Relaxed structures from a DFT study of interstitial O in SiC (F-43m)

They can include metastable forms and reference structures, such as a clean host or a free molecule. Learned potentials proposed many of the starting structures, and made any amorphous part.

A periodic cell (C36OSi36, charge -2), relaxed in r2SCAN:
73
Lattice="0 -4.3567 8.7134 8.7134 0 4.3567 -4.3567 8.7134 0" pbc="T T T"
Si -4.354 8.704 0.004
C 1.099 1.085 1.076
C -1.088 3.267 1.088
Si 2.17 0.004 2.19
Si -0.003 2.172 2.152
Si -2.182 4.35 2.184
Si 2.185 4.355 2.186
Si 0 6.543 2.169
C -1.091 1.08 3.126
C -1.087 5.46 3.25
C 1.078 -1.082 3.273
C 3.276 1.094 3.252
C 1.089 3.265 3.267
C 3.26 5.444 3.281
C 1.09 7.623 3.267
Si 4.348 0.001 4.349
Si 6.529 2.188 4.348
Si -2.189 6.542 4.349
Si -0.059 0.051 4.41
Si -2.121 2.122 4.411
Si 2.212 2.179 4.356
Si 0.001 4.387 4.352
Si 4.373 4.36 4.353
Si 2.183 6.529 4.36
C 3.28 -1.108 5.443
O -1.09 1.087 5.444
C 1.228 1.086 5.436
C 5.43 1.086 5.43
C 3.283 3.278 5.44
C -1.083 3.406 5.441
C -3.268 5.445 5.445
C 1.105 5.454 5.445
C 3.269 7.607 5.436
C 5.438 5.449 5.458
Si -0.006 -2.205 6.535
Si 2.203 -0.001 6.527
Si 6.533 -0.002 6.503
Si -0.055 2.122 6.474
Si 4.364 2.182 6.542
Si 2.176 4.341 6.532
Si -2.172 4.382 6.531
Si 0.009 6.53 6.536
Si 4.355 6.536 6.548
C 1.088 -1.09 7.622
C 5.447 -1.091 7.625
C 3.267 1.085 7.622
C -3.264 3.265 7.623
C 1.078 3.258 7.611
C 5.456 3.257 7.631
C 3.263 5.426 7.612
C -1.087 5.458 7.633
C -1.087 1.098 7.762
Si 2.179 -2.18 8.712
Si 6.534 -2.214 8.711
Si 0 0.007 8.737
Si 4.332 0.001 8.719
Si -2.178 2.179 8.746
Si 2.171 2.184 8.7
Si -0.002 4.344 8.704
Si 4.365 4.348 8.707
C 5.428 -3.282 9.797
C 7.616 -1.232 9.803
C 3.256 -1.101 9.804
C 1.107 1.09 9.814
C 5.306 1.09 9.807
C -1.094 3.285 9.812
C 3.253 3.282 9.802
Si 6.592 0.057 10.836
Si 4.368 -2.171 10.888
Si 4.328 2.181 10.89
Si 2.172 4.363 10.889
C 7.622 -3.283 11.997
C 5.453 -1.08 11.97

A periodic cell (C36OSi36), relaxed in r2SCAN:
73
Lattice="0 -4.3567 8.7134 8.7134 0 4.3567 -4.3567 8.7134 0" pbc="T T T"
Si -4.333 8.701 0.021
C 1.107 1.088 1.101
C -1.058 3.268 1.106
Si -2.162 4.402 2.142
Si 2.195 0.004 2.189
Si 0.014 2.173 2.194
Si 2.209 4.373 2.2
Si 0.023 6.549 2.187
C 1.098 -1.083 3.274
C -1.102 1.101 3.269
C 3.28 1.105 3.272
C 1.101 3.277 3.269
C -1.072 5.458 3.259
C 3.286 5.468 3.277
C 1.1 7.643 3.277
Si -0.009 -0.005 4.374
Si 4.363 0.012 4.365
Si 6.565 2.149 4.406
Si 2.179 2.189 4.355
Si 0.009 4.365 4.357
Si 4.382 4.387 4.358
Si -2.16 6.535 4.357
Si 2.185 6.549 4.369
C 3.274 -1.082 5.45
C 1.076 1.091 5.431
C -1.09 3.257 5.432
C 3.266 3.295 5.423
C -3.214 5.407 5.441
C 5.461 5.481 5.429
C 5.448 1.088 5.465
C 1.09 5.462 5.45
C 3.271 7.633 5.459
Si 4.367 -2.166 6.549
Si 2.157 0.007 6.509
Si 0 2.167 6.531
Si 4.348 2.214 6.509
Si -2.147 4.339 6.529
Si 2.181 4.376 6.532
Si 4.367 6.552 6.536
Si 0.095 -2.258 6.561
Si 6.537 0.011 6.552
C 5.436 3.36 7.534
C 1.129 -1.103 7.645
C 3.203 1.127 7.558
C -3.244 3.26 7.617
C 1.082 3.286 7.613
C -1.075 5.446 7.628
C 3.264 5.474 7.618
C 5.45 -1.062 7.657
C -0.977 1.066 7.732
Si 4.256 0.04 8.63
Si 6.495 2.28 8.617
Si 2.206 -2.187 8.73
Si 6.553 -2.166 8.746
Si -2.149 2.176 8.714
Si 2.167 2.208 8.703
Si 0.012 4.37 8.717
Si 4.361 4.388 8.692
Si 0.087 -0.007 8.783
C 5.152 1.374 9.54
C 5.444 -3.244 9.813
C 3.284 -1.071 9.811
C 1.141 1.105 9.839
C -1.071 3.277 9.807
C 3.224 3.338 9.782
C 7.756 -1.215 9.853
O 6.327 0.738 9.974
Si 4.377 -2.158 10.895
Si 4.283 2.275 10.887
Si 2.169 4.391 10.899
Si 6.823 -0.23 11.13
C 7.653 -3.285 12.006
C 5.48 -1.112 12.026

A periodic cell (C36OSi36, charge -1, atomic moments summing to 0.7 μB), relaxed in r2SCAN:
73
Lattice="0 -4.3567 8.7134 8.7134 0 4.3567 -4.3567 8.7134 0" pbc="T T T"
C 1.089 1.088 1.087
C -1.091 3.269 1.084
Si 2.174 -0.002 2.183
Si 0.015 2.187 2.172
Si -2.182 4.357 2.183
Si 2.182 4.358 2.185
Si -0.003 6.541 2.167
C -1.104 1.105 3.178
C 3.284 1.088 3.249
C -1.088 5.462 3.249
C 1.081 -1.084 3.269
C 1.094 3.273 3.275
C 3.254 5.45 3.284
C 1.09 7.62 3.268
Si 4.37 4.36 4.349
Si -0.022 0.015 4.438
Si 4.355 -0.004 4.352
Si -2.161 2.164 4.426
Si 2.224 2.179 4.351
Si 6.53 2.179 4.35
Si 0.001 4.395 4.355
Si -2.183 6.539 4.354
Si 2.178 6.535 4.367
Si 4.354 8.707 4.365
C 3.284 -1.107 5.444
O -1.085 1.066 5.446
C 1.237 1.088 5.435
C 5.44 1.086 5.443
C 3.288 3.277 5.438
C -1.084 3.404 5.443
C -3.266 5.443 5.443
C 1.103 5.457 5.449
C 5.445 5.451 5.445
C 3.267 7.619 5.451
Si -0.006 -2.219 6.536
Si 2.214 -0.002 6.528
Si 6.521 -0.015 6.529
Si -0.012 2.158 6.457
Si 4.363 2.183 6.543
Si 2.182 4.345 6.525
Si -2.173 4.386 6.534
Si 0.007 6.529 6.54
Si 4.356 6.534 6.544
C 1.093 -1.097 7.612
C 5.442 -1.095 7.637
C 3.268 1.088 7.623
C -3.273 3.274 7.617
C 1.085 3.265 7.61
C 5.45 3.268 7.628
C 3.267 5.424 7.606
C -1.09 5.458 7.635
C -1.085 1.098 7.709
Si 2.178 -2.181 8.715
Si 6.534 -2.227 8.707
Si 0.017 -0.011 8.716
Si 4.325 0.001 8.72
Si -2.193 2.188 8.721
Si 2.175 2.186 8.7
Si -0.003 4.347 8.702
Si 4.361 4.352 8.709
C 5.428 -3.286 9.795
C 7.617 -1.246 9.801
C 3.251 -1.098 9.806
C 1.096 1.092 9.802
C 5.302 1.095 9.809
C -1.093 3.273 9.799
C 3.25 3.284 9.801
Si 6.554 0.016 10.811
Si 4.365 -2.177 10.88
Si 4.316 2.185 10.893
Si 2.169 4.361 10.89
C 7.62 -3.285 11.998
C 5.45 -1.087 11.971

A periodic cell (C36OSi36), relaxed in r2SCAN:
73
Lattice="0 -4.3567 8.7134 8.7134 0 4.3567 -4.3567 8.7134 0" pbc="T T T"
C 1.118 1.078 1.067
C -1.052 3.236 1.092
Si 2.204 -0.009 2.155
Si 0.028 2.158 2.178
Si -2.144 4.303 2.213
Si 0.078 6.516 2.205
C 1.106 -1.067 3.226
C 3.289 1.088 3.244
C 3.301 5.469 3.25
C -1.079 1.086 3.257
C 1.114 3.261 3.257
C -1.056 5.436 3.258
C 1.133 7.63 3.266
Si 0.013 0.005 4.335
Si 4.382 0.005 4.337
Si 2.202 2.174 4.343
Si 6.539 2.199 4.337
Si 0.02 4.345 4.349
Si 4.39 4.374 4.34
Si 2.211 6.543 4.345
Si -2.159 6.571 4.294
C -3.281 5.526 5.327
C 3.29 -1.09 5.412
C 1.102 1.085 5.425
C 5.463 1.096 5.426
C -1.103 3.27 5.43
C 3.288 3.276 5.423
C 1.107 5.447 5.421
C 3.292 7.634 5.427
C 5.491 5.392 5.498
Si -2.213 4.466 6.403
Si 0.006 -2.156 6.488
Si 2.199 -0.013 6.507
Si 6.548 0.005 6.521
Si -0.006 2.157 6.529
Si 4.367 2.178 6.516
Si 2.185 4.357 6.506
Si 0.014 6.529 6.51
Si 4.386 6.547 6.511
C -3.536 3.551 7.336
C 1.155 -1.149 7.592
C 5.449 -1.084 7.599
C 3.274 1.084 7.596
C 5.45 3.248 7.625
C 1.079 3.257 7.578
C -1.082 5.416 7.588
C 3.266 5.465 7.577
C -0.928 0.937 7.653
O -2.568 2.594 7.663
Si 2.217 -2.209 8.686
Si 6.538 -2.169 8.685
Si 0.108 -0.101 8.715
Si 4.369 0.004 8.697
Si 2.157 2.173 8.654
Si 6.536 2.172 8.708
Si 0.007 4.333 8.677
Si 4.343 4.378 8.657
Si -1.897 1.915 8.925
C 3.193 3.296 9.695
C 5.437 -3.26 9.764
C 3.285 -1.097 9.782
C 7.621 -1.072 9.771
C 1.133 1.063 9.795
C 5.442 1.106 9.799
C -1.009 3.239 9.848
Si 4.255 2.231 10.768
Si 2.169 4.376 10.85
Si 4.373 -2.171 10.872
Si 2.216 -0.009 10.887
Si 6.557 0.013 10.9
C 7.597 -3.218 11.933
C 5.454 -1.074 11.968
Si 8.66 -4.278 13.048

A periodic cell (C72OSi72), relaxed in r2SCAN:
145
Lattice="-8.7134 -6.535 6.535 -8.7134 -6.535 -6.535 8.7134 -6.535 6.535" pbc="T T T"
Si -6.534 -6.535 -4.359
C -5.449 -9.796 -3.267
C -7.626 -7.622 -3.272
C -5.444 -5.445 -3.271
Si -4.365 -10.882 -2.175
Si -10.871 -8.742 -2.189
Si -6.538 -8.708 -2.18
Si -4.353 -6.532 -2.183
C -5.449 -11.978 -1.085
C -11.997 -9.812 -1.114
C -7.627 -9.802 -1.093
C -3.267 -9.799 -1.09
C -9.806 -7.621 -1.111
C -5.445 -7.615 -1.1
C -3.264 -5.444 -1.094
Si -8.705 -13.067 0.008
Si -4.359 -13.068 0.002
Si -10.923 -10.896 -0.036
Si -6.538 -10.882 0.004
Si -2.181 -10.892 0.001
Si -8.723 -8.695 -0.03
Si -4.363 -8.712 -0.004
Si -6.538 -6.493 -0.047
Si -2.177 -6.535 -0.004
Si -4.353 -4.357 -0.004
Si -2.178 -2.18 0.003
C -9.874 -9.779 1.016
C -7.642 -7.539 0.998
C -9.796 -14.157 1.091
C -5.445 -14.159 1.09
C -11.982 -11.987 1.083
C -7.62 -11.962 1.114
C -3.271 -11.98 1.088
C 1.09 -11.983 1.087
C -5.462 -9.792 1.084
C -1.093 -9.8 1.085
C -3.27 -7.624 1.084
C 1.092 -7.64 1.101
C -5.446 -5.442 1.078
C -1.081 -5.447 1.08
C -3.264 -3.273 1.085
C 1.095 -3.275 1.093
C -1.083 -1.093 1.086
Si -8.819 -10.865 2.085
Si -6.586 -8.622 2.079
Si -13.065 -15.245 2.183
Si -8.708 -15.248 2.18
Si -10.891 -13.073 2.176
Si -6.517 -13.073 2.206
Si -2.174 -13.075 2.172
Si -13.066 -10.898 2.177
Si -4.367 -10.902 2.195
Si -0.002 -10.888 2.172
Si -10.915 -8.702 2.163
Si -2.186 -8.715 2.176
Si 2.185 -8.721 2.184
Si -4.365 -6.541 2.174
Si 0.002 -6.538 2.178
Si -2.175 -4.366 2.173
Si 2.184 -4.362 2.184
Si 0.004 -2.184 2.177
C -7.926 -9.531 3.001
C -9.859 -7.569 3.244
C -9.788 -16.335 3.281
C -11.977 -14.156 3.268
C -7.618 -14.163 3.272
C -3.221 -14.209 3.257
C -5.319 -12.115 3.309
C -9.799 -11.973 3.26
C -1.093 -11.977 3.257
C -11.979 -9.803 3.265
C -3.274 -9.808 3.269
C 1.088 -9.797 3.261
C -5.47 -7.635 3.257
C -1.092 -7.625 3.263
C 3.273 -7.63 3.273
C -3.271 -5.453 3.261
C 1.096 -5.455 3.267
C -1.073 -3.289 3.262
O -6.744 -10.16 3.433
Si -8.699 -13.066 4.346
Si -0.003 -13.061 4.343
Si 2.18 -10.878 4.342
Si -8.801 -8.632 4.348
Si -6.539 -6.543 4.347
Si -4.368 -4.364 4.342
Si -8.706 -17.429 4.363
Si -6.53 -15.256 4.359
Si -10.886 -15.245 4.359
Si -4.269 -13.157 4.375
Si -10.889 -10.889 4.353
Si -2.178 -10.894 4.357
Si -4.368 -8.734 4.359
Si 0 -8.708 4.354
Si 4.361 -8.714 4.361
Si -2.181 -6.541 4.354
Si 2.184 -6.538 4.36
Si 0.007 -4.369 4.356
Si -6.252 -11.131 4.585
C -9.794 -14.15 5.442
C 1.085 -11.951 5.412
C -9.799 -9.799 5.443
C -1.092 -9.795 5.44
C 3.27 -9.802 5.444
C -7.618 -7.645 5.437
C -3.274 -7.629 5.441
C 1.092 -7.622 5.448
C 5.447 -7.622 5.448
C -5.451 -5.453 5.44
C -1.088 -5.452 5.444
C -7.619 -16.34 5.451
C -5.43 -14.183 5.458
C -7.6 -12.013 5.477
C -3.24 -11.998 5.462
C -5.35 -9.838 5.555
Si -6.531 -17.432 6.535
Si -4.352 -15.266 6.538
Si -8.712 -15.25 6.534
Si -2.162 -13.075 6.539
Si -8.699 -10.886 6.533
Si -0.002 -10.882 6.524
Si -6.523 -8.738 6.542
Si -2.174 -8.709 6.536
Si 2.182 -8.713 6.535
Si -8.707 -6.542 6.534
Si -4.36 -6.541 6.53
Si -6.516 -13.111 6.573
Si -4.282 -10.909 6.607
C -5.441 -16.347 7.628
C -3.276 -14.154 7.617
C -5.432 -11.993 7.643
C -1.091 -11.964 7.619
C 1.088 -9.801 7.62
C -5.446 -7.627 7.623
C -3.228 -9.795 7.662
Si -4.352 -13.074 8.726
Si -0.006 -13.048 8.692
Si -2.16 -10.885 8.734
Si 2.176 -10.894 8.705
Si 4.362 -8.722 8.708
C -3.279 -11.962 9.808
C 1.088 -11.982 9.799
C 3.262 -9.806 9.793
Si -2.203 -13.044 10.892
C -1.087 -11.983 11.983

A periodic cell (C72OSi72), relaxed in r2SCAN:
145
Lattice="-8.7134 -6.535 6.535 -8.7134 -6.535 -6.535 8.7134 -6.535 6.535" pbc="T T T"
Si -8.708 -6.539 -6.524
Si -6.555 -6.513 -4.359
C -7.621 -7.624 -3.268
C -5.445 -5.447 -3.268
Si -10.89 -8.712 -2.181
Si -6.532 -8.717 -2.177
Si -4.354 -6.538 -2.178
C -14.164 -11.964 -1.096
C -11.984 -9.8 -1.096
C -7.621 -9.81 -1.096
C -3.263 -9.809 -1.085
C -9.804 -7.623 -1.092
C -5.441 -7.628 -1.093
C -3.269 -5.446 -1.091
Si -13.082 -13.045 -0.021
Si -10.897 -10.893 -0.012
Si -6.534 -10.903 -0.006
Si -2.173 -10.897 0.005
Si -8.711 -8.722 -0.009
Si -4.355 -8.719 -0.002
Si 0.002 -8.708 0.002
Si -6.533 -6.542 -0.008
Si -2.179 -6.535 -0.004
Si -4.36 -4.353 -0.006
Si -2.172 -2.193 0.01
C -14.206 -14.113 1.064
C -11.984 -11.982 1.083
C -7.633 -11.99 1.08
C -3.26 -11.992 1.087
C 1.08 -11.965 1.092
C -9.811 -9.806 1.075
C -5.43 -9.827 1.082
C -1.092 -9.796 1.088
C -7.575 -7.681 1.076
C -3.271 -7.622 1.083
C 1.095 -7.619 1.087
C -5.452 -5.442 1.077
C -1.088 -5.448 1.086
C -3.27 -3.267 1.085
C 1.092 -3.269 1.085
C -1.083 -1.097 1.094
Si -13.145 -15.175 2.176
Si -10.9 -13.077 2.17
Si -6.543 -13.079 2.171
Si -2.173 -13.074 2.18
Si -13.067 -10.893 2.181
Si -8.73 -10.899 2.159
Si -4.351 -10.906 2.174
Si -0.008 -10.884 2.18
Si -10.887 -8.719 2.178
Si -6.517 -8.747 2.164
Si -2.183 -8.708 2.174
Si 2.183 -8.709 2.18
Si -8.62 -6.632 2.199
Si -4.363 -6.526 2.162
Si 0.004 -6.533 2.174
Si 2.185 -4.353 2.173
Si -2.178 -4.346 2.164
Si 0.005 -2.181 2.18
C -7.646 -9.815 3.235
C -5.454 -7.619 3.241
C -3.275 -5.418 3.234
C -9.745 -16.365 3.337
C -11.98 -14.17 3.265
C -7.638 -14.167 3.259
C -3.267 -14.159 3.266
C -9.81 -11.988 3.26
C -5.451 -11.991 3.258
C -1.092 -11.978 3.269
C -11.978 -9.805 3.269
C -3.272 -9.802 3.259
C 1.087 -9.799 3.266
C -9.787 -7.654 3.283
C -1.09 -7.618 3.258
C 3.275 -7.616 3.262
C 1.094 -5.445 3.261
C -1.087 -3.269 3.264
C 3.278 -3.27 3.266
Si -6.574 -10.9 4.31
Si -4.376 -8.697 4.318
Si -2.185 -6.493 4.307
Si -4.361 -4.346 4.345
Si -8.659 -17.442 4.409
Si -10.891 -15.267 4.362
Si -6.535 -15.243 4.353
Si -8.72 -13.077 4.35
Si -4.352 -13.067 4.356
Si -0.003 -13.07 4.356
Si -10.89 -10.896 4.355
Si -2.187 -10.885 4.359
Si 2.173 -10.893 4.356
Si -8.71 -8.735 4.359
Si -0.009 -8.716 4.355
Si 4.356 -8.716 4.355
Si -6.523 -6.54 4.359
Si 2.18 -6.536 4.352
Si 0.004 -4.358 4.35
Si 4.373 -4.361 4.362
C -9.807 -14.163 5.442
C -5.442 -14.156 5.443
C -7.627 -11.989 5.437
C 1.084 -11.981 5.443
C -5.534 -9.779 5.352
C 3.262 -9.802 5.44
C -7.634 -7.62 5.438
C 1.085 -7.627 5.44
C -3.297 -7.538 5.352
C 3.272 -5.452 5.441
C -1.092 -5.445 5.433
C -9.79 -18.528 5.463
C -7.6 -16.33 5.469
C -3.276 -11.96 5.454
C -9.799 -9.816 5.451
C -1.112 -9.795 5.453
C 5.448 -7.652 5.468
Si -4.47 -10.842 6.424
Si -2.232 -8.602 6.422
Si -6.525 -17.419 6.547
Si -4.353 -15.244 6.535
Si -6.528 -13.067 6.531
Si -8.71 -10.901 6.533
Si -6.558 -8.704 6.515
Si 2.17 -8.718 6.531
Si -0.009 -6.543 6.527
Si 4.357 -6.543 6.536
Si -2.162 -13.064 6.559
Si -0.011 -10.91 6.558
C -3.554 -9.519 7.353
C -5.437 -16.334 7.632
C -3.262 -14.158 7.627
C -5.43 -11.959 7.615
C 1.083 -9.809 7.624
C -1.116 -7.641 7.612
C 3.262 -7.629 7.619
C -0.944 -12.13 7.67
O -2.585 -10.475 7.691
Si -4.336 -13.061 8.708
Si 2.177 -10.895 8.712
Si -0.014 -8.735 8.705
Si 4.355 -8.711 8.709
Si -1.914 -11.158 8.944
C 1.113 -11.997 9.817
C 3.262 -9.796 9.796
C -3.24 -12.04 9.871
Si -2.16 -13.125 10.944

A periodic cell (C36OSi36), relaxed in HSE06:
73
Lattice="0 -4.3567 8.7134 8.7134 0 4.3567 -4.3567 8.7134 0" pbc="T T T"
Si -4.333 8.701 0.018
C 1.106 1.088 1.101
C -1.06 3.269 1.105
Si -2.158 4.406 2.143
Si 2.197 0.007 2.189
Si 0.014 2.176 2.194
Si 2.207 4.372 2.204
Si 0.022 6.553 2.187
C 1.098 -1.079 3.271
C -1.102 1.099 3.266
C 3.282 1.108 3.272
C 1.098 3.279 3.273
C -1.068 5.461 3.262
C 3.29 5.467 3.278
C 1.103 7.641 3.276
Si -0.012 -0.007 4.372
Si 4.363 0.01 4.361
Si 6.566 2.147 4.407
Si 2.179 2.19 4.355
Si 0.001 4.36 4.362
Si 4.383 4.384 4.362
Si -2.162 6.538 4.354
Si 2.187 6.548 4.369
C 3.275 -1.082 5.448
C 1.076 1.089 5.428
C -1.093 3.248 5.437
C 3.265 3.294 5.426
C -3.211 5.406 5.439
C 1.088 5.461 5.447
C 5.462 5.483 5.43
C 5.445 1.087 5.464
C 3.275 7.631 5.458
Si 4.366 -2.166 6.548
Si 2.154 0.003 6.508
Si 6.536 0.008 6.55
Si 0 2.159 6.534
Si 4.349 2.213 6.511
Si -2.146 4.339 6.53
Si 2.179 4.376 6.531
Si 4.366 6.55 6.539
Si 0.097 -2.26 6.56
C 5.438 3.363 7.532
C 1.129 -1.105 7.645
C 3.198 1.128 7.553
C -3.242 3.258 7.617
C 1.077 3.286 7.609
C -1.078 5.45 7.63
C 3.262 5.471 7.618
C 5.448 -1.062 7.656
C -0.977 1.062 7.738
Si 4.254 0.043 8.624
Si 6.494 2.277 8.615
Si 2.208 -2.181 8.736
Si 6.552 -2.166 8.744
Si -2.146 2.178 8.716
Si 2.164 2.21 8.699
Si 0.01 4.372 8.715
Si 4.362 4.388 8.691
Si 0.093 -0.01 8.788
C 5.155 1.369 9.544
C 5.442 -3.242 9.812
C 7.757 -1.219 9.85
C 3.288 -1.064 9.814
C 1.144 1.11 9.842
C -1.07 3.281 9.806
C 3.221 3.339 9.779
O 6.327 0.734 9.976
Si 4.378 -2.155 10.897
Si 4.279 2.28 10.886
Si 2.169 4.394 10.898
Si 6.831 -0.232 11.128
C 7.653 -3.284 12.004
C 5.483 -1.11 12.028

A periodic cell (C36OSi36, charge -2), relaxed in HSE06:
73
Lattice="0 -4.3567 8.7134 8.7134 0 4.3567 -4.3567 8.7134 0" pbc="T T T"
Si -4.354 8.704 0.004
C 1.099 1.085 1.076
C -1.088 3.267 1.088
Si 2.17 0.004 2.19
Si -0.003 2.172 2.152
Si -2.182 4.35 2.184
Si 2.185 4.355 2.186
Si 0 6.543 2.169
C -1.091 1.08 3.126
C -1.087 5.46 3.25
C 1.078 -1.082 3.273
C 3.276 1.094 3.252
C 1.089 3.265 3.267
C 3.26 5.444 3.281
C 1.09 7.623 3.267
Si 4.348 0.001 4.349
Si 6.529 2.188 4.348
Si -2.189 6.542 4.349
Si -0.059 0.051 4.41
Si -2.121 2.122 4.411
Si 2.212 2.179 4.356
Si 0.001 4.387 4.352
Si 4.373 4.36 4.353
Si 2.183 6.529 4.36
C 3.28 -1.108 5.443
O -1.09 1.087 5.444
C 1.228 1.086 5.436
C 5.43 1.086 5.43
C 3.283 3.278 5.44
C -1.083 3.406 5.441
C -3.268 5.445 5.445
C 1.105 5.454 5.445
C 3.269 7.607 5.436
C 5.438 5.449 5.458
Si -0.006 -2.205 6.535
Si 2.203 -0.001 6.527
Si 6.533 -0.002 6.503
Si -0.055 2.122 6.474
Si 4.364 2.182 6.542
Si 2.176 4.341 6.532
Si -2.172 4.382 6.531
Si 0.009 6.53 6.536
Si 4.355 6.536 6.548
C 1.088 -1.09 7.622
C 5.447 -1.091 7.625
C 3.267 1.085 7.622
C -3.264 3.265 7.623
C 1.078 3.258 7.611
C 5.456 3.257 7.631
C 3.263 5.426 7.612
C -1.087 5.458 7.633
C -1.087 1.098 7.762
Si 2.179 -2.18 8.712
Si 6.534 -2.214 8.711
Si 0 0.007 8.737
Si 4.332 0.001 8.719
Si -2.178 2.179 8.746
Si 2.171 2.184 8.7
Si -0.002 4.344 8.704
Si 4.365 4.348 8.707
C 5.428 -3.282 9.797
C 7.616 -1.232 9.803
C 3.256 -1.101 9.804
C 1.107 1.09 9.814
C 5.306 1.09 9.807
C -1.094 3.285 9.812
C 3.253 3.282 9.802
Si 6.592 0.057 10.836
Si 4.368 -2.171 10.888
Si 4.328 2.181 10.89
Si 2.172 4.363 10.889
C 7.622 -3.283 11.997
C 5.453 -1.08 11.97

A periodic cell (C36OSi36, charge -1, net moment 1 μB), relaxed in HSE06:
73
Lattice="0 -4.3567 8.7134 8.7134 0 4.3567 -4.3567 8.7134 0" pbc="T T T"
C 1.09 1.088 1.089
C -1.091 3.269 1.087
Si 2.173 -0.003 2.185
Si 0.017 2.188 2.175
Si -2.183 4.358 2.182
Si 2.182 4.359 2.184
Si -0.003 6.54 2.164
C -1.106 1.106 3.191
C 3.285 1.085 3.249
C -1.089 5.462 3.248
C 1.082 -1.085 3.271
C 1.095 3.273 3.275
C 3.254 5.45 3.283
C 1.087 7.621 3.264
Si 2.223 2.177 4.348
Si 4.37 4.36 4.349
Si -0.016 0.008 4.44
Si 4.355 -0.006 4.352
Si 8.708 -0.006 4.369
Si -2.166 2.17 4.428
Si 6.529 2.179 4.353
Si 0.002 4.396 4.351
Si -2.185 6.537 4.353
Si 2.175 6.536 4.363
C 3.281 -1.108 5.444
O -1.085 1.069 5.448
C 1.233 1.087 5.435
C 5.439 1.083 5.444
C 3.286 3.275 5.435
C -1.084 3.402 5.445
C -3.269 5.444 5.445
C 1.102 5.456 5.449
C 5.447 5.452 5.442
C 3.265 7.615 5.452
Si -0.006 -2.218 6.541
Si 2.215 -0.003 6.531
Si 6.521 -0.015 6.531
Si -0.006 2.164 6.456
Si 4.365 2.186 6.541
Si 2.183 4.345 6.523
Si -2.175 4.389 6.537
Si 0.007 6.529 6.54
Si 4.358 6.535 6.545
C 1.093 -1.097 7.614
C 5.441 -1.095 7.637
C 3.27 1.09 7.62
C -3.273 3.275 7.619
C 1.087 3.264 7.608
C 5.45 3.269 7.629
C 3.267 5.426 7.604
C -1.09 5.459 7.638
C -1.087 1.092 7.697
Si 2.178 -2.179 8.718
Si 6.533 -2.226 8.704
Si 0.019 -0.011 8.715
Si 4.324 0.003 8.717
Si -2.192 2.191 8.719
Si 2.176 2.187 8.697
Si 0.001 4.347 8.699
Si 4.36 4.354 8.707
C 5.429 -3.285 9.796
C 7.616 -1.242 9.802
C 3.255 -1.097 9.807
C 1.098 1.092 9.799
C 5.306 1.094 9.809
C -1.092 3.276 9.796
C 3.252 3.283 9.801
Si 6.548 0.009 10.812
Si 4.366 -2.177 10.884
Si 4.317 2.187 10.896
Si 2.169 4.36 10.889
C 7.618 -3.287 12
C 5.45 -1.088 11.974

A periodic cell (C36OSi36), relaxed in DD-RSH-CAM:
73
Lattice="0 -4.3567 8.7134 8.7134 0 4.3567 -4.3567 8.7134 0" pbc="T T T"
Si -4.333 8.702 0.018
C 1.105 1.088 1.101
C -1.061 3.27 1.105
Si -2.159 4.406 2.144
Si 2.197 0.008 2.189
Si 0.013 2.177 2.194
Si 2.207 4.373 2.204
Si 0.022 6.553 2.186
C 1.098 -1.079 3.271
C -1.102 1.099 3.267
C 3.282 1.108 3.272
C 1.098 3.279 3.273
C -1.069 5.461 3.263
C 3.29 5.467 3.278
C 1.103 7.641 3.276
Si -0.011 -0.006 4.372
Si 4.363 0.01 4.361
Si 6.566 2.148 4.406
Si 2.18 2.19 4.355
Si 0 4.359 4.362
Si 4.383 4.384 4.363
Si -2.162 6.539 4.354
Si 2.187 6.548 4.37
C 3.275 -1.082 5.448
C 1.077 1.089 5.428
C -1.093 3.247 5.438
C 3.266 3.294 5.427
C -3.211 5.407 5.439
C 1.088 5.46 5.447
C 5.462 5.483 5.43
C 5.446 1.087 5.463
C 3.275 7.631 5.458
Si 4.366 -2.166 6.548
Si 2.154 0.003 6.508
Si 6.536 0.008 6.55
Si 0 2.158 6.534
Si 4.351 2.213 6.512
Si -2.146 4.339 6.53
Si 2.179 4.376 6.532
Si 4.366 6.55 6.539
Si 0.096 -2.259 6.559
C 5.439 3.362 7.533
C 1.128 -1.105 7.645
C 3.199 1.127 7.554
C -3.242 3.259 7.617
C 1.077 3.285 7.61
C -1.079 5.45 7.63
C 3.263 5.471 7.619
C 5.449 -1.062 7.655
C -0.979 1.062 7.737
Si 4.255 0.043 8.625
Si 6.494 2.275 8.617
Si 2.207 -2.18 8.736
Si 6.552 -2.167 8.744
Si -2.147 2.179 8.716
Si 2.164 2.209 8.699
Si 0.01 4.372 8.715
Si 4.363 4.387 8.692
Si 0.091 -0.009 8.787
C 5.159 1.365 9.547
C 5.442 -3.243 9.812
C 7.756 -1.217 9.85
C 3.288 -1.064 9.814
C 1.143 1.109 9.842
C -1.071 3.281 9.806
C 3.222 3.338 9.779
O 6.33 0.734 9.975
Si 4.378 -2.155 10.896
Si 4.281 2.278 10.885
Si 2.169 4.393 10.897
Si 6.826 -0.228 11.124
C 7.653 -3.283 12.003
C 5.482 -1.109 12.026
